Computed properties of ZrNbFe (Pmmn)

ZrNbFe was derived from Ti2Fe (I4/mmm) by replacing Ti by Nb, then making a 2 + 2 superlattice of Nb and Zr (100) planes.

Method
The geometry is from PBEsol (VASP, 450 eV cutoff) under symmetry constraints. Values from the machine-learned potential MACE-MPA-0 follow a separate relaxation.

Computing times, on virtual CPUs of a shared Intel Xeon server
Method | k-points | One run
PBEsol (VASP) | 10×5×4 | not given
MACE-MPA-0 | n/a | under 1 s on 1 CPU
PBEsol+DMFT (w2dynamics) | 12×6×4 | 13 min on 16 CPUs
One run is the wall time to compute the 12-atom cell from scratch, at fixed geometry with those k-points, plus any analysis of its bands, orbitals and charges, which differs between methods. DMFT's k-points and times are for primitive cells, which can have fewer atoms, and one run covers its bands and all the iterations of its loop.

The anisotropy is the energy with the spins across an axis, as a mean over such directions, less that with them along it. Here that axis is the orthorhombic axis of 9.92 Å. It is the spin-orbit part alone, with no dipolar or shape energy, for a perfectly ordered crystal at 0 K, from the magnetic force theorem on a finer k-mesh than the one listed (in the first method, 21×10×7). In tests on 17 metals, PBEsol gave the measured sign for 16, but came within a factor of two for only 10. The spins were started parallel, and another order may lie lower.

Properties
Method | Formation energy (eV/atom) | Spin moment per atom (μB) | Volume per atom (Å³) | Magnetocrystalline anisotropy (positive for an easy axis), in meV/atom
PBEsol | −0.064 | 0.18 | 16.26 | 0.010
MACE-MPA-0 | −0.031 | n/a | 16.97 | n/a

It has no band gap in PBEsol. Dynamical mean-field theory (PBEsol+DMFT in w2dynamics; U = 6.6 eV and J = 0.82 eV on Fe d; U = 3 eV and J = 0.48 eV on Nb d) describes the paramagnet at 600 K. Such results depend on U and J. The paramagnet is a Fermi liquid. It has a mass enhancement of 1.7 and no large unscreened d moment.

Stability
At 0 K, MACE-MPA-0 finds no imaginary vibration in a supercell of 24 atoms.

Structure
The crystal is orthorhombic (Pmmn). Its primitive cell in POSCAR format:
ZrNbFe
1.0
0 3.1151 0
0 0 6.3152
9.9208 0 0
Zr Nb Fe
4 4 4
Direct
0 0.998 0.6514
0.5 0.252 0.1514
0 0.998 0.3486
0.5 0.252 0.8486
0 0.5023 0.653
0.5 0.7477 0.153
0 0.5023 0.347
0.5 0.7477 0.847
0 0.9786 0
0 0.5207 0
0.5 0.2714 0.5
0.5 0.7293 0.5